Relaxed structures: BaZn2Sb2

Films of BaZn2Sb2 with (11-20) faces were cut to different thicknesses. Each has the bulk's composition, and bare surfaces. Indices refer to the conventional cell of the ordered crystal (P-3m1). The in-plane lattice was held at the bulk's, and all atoms relaxed.

BaZn2Sb2 (P-3m1), relaxed in r2SCAN+D3(BJ)-ATM:
{"group": "P-3m1", "cell": {"a": 4.551, "c": 7.976}, "sites": [["Ba", "1a", 0, 0, 0], ["Sb", "2d", "1/3", "2/3", 0.7169], ["Zn", "2d", "1/3", "2/3", 0.368]]}

The (11-20) surface of BaZn2Sb2 (P-3m1), 4.5 Å film, relaxed in r2SCAN:
10
Lattice="8.0204 0 0 0 7.9241 0 0 0 15.2664" pbc="T T F"
Sb 2.195 1.237 6.366
Sb 5.825 6.687 6.366
Ba 0 3.962 6.527
Zn 4.833 1.085 7.11
Zn 3.187 6.839 7.11
Zn 3.187 2.877 8.156
Zn 4.833 5.047 8.156
Ba 0 0 8.74
Sb 5.825 2.725 8.901
Sb 2.195 5.2 8.901

The (11-20) surface of BaZn2Sb2 (P-3m1), 4.5 Å film, relaxed in PBEsol:
10
Lattice="7.8709 0 0 0 7.8538 0 0 0 15.2664" pbc="T T F"
Sb 2.137 1.226 6.346
Sb 5.734 6.627 6.346
Ba 0 3.927 6.558
Zn 4.76 1.084 7.109
Zn 3.111 6.769 7.109
Zn 3.111 2.843 8.158
Zn 4.76 5.011 8.158
Ba 0 0 8.708
Sb 5.734 2.7 8.92
Sb 2.137 5.153 8.92

The (11-20) surface of BaZn2Sb2 (P-3m1), 4.5 Å film, relaxed in r2SCAN+D3(BJ)-ATM:
10
Lattice="7.9751 0 0 0 7.8827 0 0 0 15.2664" pbc="T T F"
Sb 2.177 1.228 6.357
Sb 5.798 6.655 6.357
Ba 0 3.941 6.517
Zn 4.811 1.088 7.104
Zn 3.164 6.795 7.104
Zn 3.164 2.854 8.162
Zn 4.811 5.029 8.162
Ba 0 0 8.75
Sb 5.798 2.713 8.909
Sb 2.177 5.169 8.909

The (11-20) surface of BaZn2Sb2 (P-3m1), 6.8 Å film, relaxed in r2SCAN:
15
Lattice="8.0204 0 0 0 7.9241 0 0 0 17.5327" pbc="T T F"
Ba 0 3.962 6.337
Sb 2.311 1.318 6.36
Sb 5.709 6.606 6.36
Zn 4.852 1.108 7.003
Zn 3.168 6.816 7.003
Ba 0 0 8.766
Zn 2.748 2.456 8.766
Sb 5.899 2.813 8.766
Sb 2.121 5.111 8.766
Zn 5.272 5.468 8.766
Zn 4.852 1.108 10.53
Zn 3.168 6.816 10.53
Sb 2.311 1.318 11.173
Ba 0 3.962 11.196
Sb 5.709 6.606 11.173

The (11-20) surface of BaZn2Sb2 (P-3m1), 6.8 Å film, relaxed in PBEsol:
15
Lattice="7.8709 0 0 0 7.8538 0 0 0 17.5327" pbc="T T F"
Sb 2.239 1.299 6.363
Ba 0 3.927 6.373
Sb 5.632 6.555 6.363
Zn 4.771 1.104 7.013
Zn 3.1 6.749 7.013
Ba 0 0 8.766
Zn 2.721 2.4 8.766
Sb 5.786 2.813 8.766
Sb 2.085 5.041 8.766
Zn 5.15 5.454 8.766
Zn 4.771 1.104 10.519
Zn 3.1 6.749 10.519
Sb 2.239 1.299 11.169
Ba 0 3.927 11.16
Sb 5.632 6.555 11.169

The (11-20) surface of BaZn2Sb2 (P-3m1), 6.8 Å film, relaxed in r2SCAN+D3(BJ)-ATM:
15
Lattice="7.9751 0 0 0 7.8827 0 0 0 17.5327" pbc="T T F"
Ba 0 3.941 6.33
Sb 2.29 1.309 6.361
Sb 5.685 6.574 6.361
Zn 4.827 1.109 7.003
Zn 3.148 6.774 7.003
Ba 0 0 8.766
Zn 2.749 2.438 8.766
Sb 5.867 2.806 8.766
Sb 2.108 5.077 8.766
Zn 5.226 5.445 8.766
Zn 4.827 1.109 10.529
Zn 3.148 6.774 10.529
Sb 2.29 1.309 11.172
Ba 0 3.941 11.203
Sb 5.685 6.574 11.172

The (11-20) surface of BaZn2Sb2 (P-3m1), 9.1 Å film, relaxed in r2SCAN+D3(BJ)-ATM:
20
Lattice="7.9751 0 0 0 7.8827 0 0 0 19.7991" pbc="T T F"
Sb 2.307 1.335 6.334
Sb 5.668 6.547 6.334
Ba 0 3.941 6.446
Zn 4.831 1.087 6.993
Zn 3.144 6.796 6.993
Ba 0 0 8.578
Zn 2.886 2.535 8.691
Zn 5.089 5.348 8.691
Sb 5.783 2.724 8.806
Sb 2.192 5.158 8.806
Sb 2.192 1.217 10.993
Sb 5.783 6.666 10.993
Zn 5.089 1.406 11.108
Zn 2.886 6.476 11.108
Ba 0 3.941 11.221
Zn 3.144 2.855 12.806
Zn 4.831 5.028 12.806
Ba 0 0 13.353
Sb 5.668 2.606 13.465
Sb 2.307 5.277 13.465
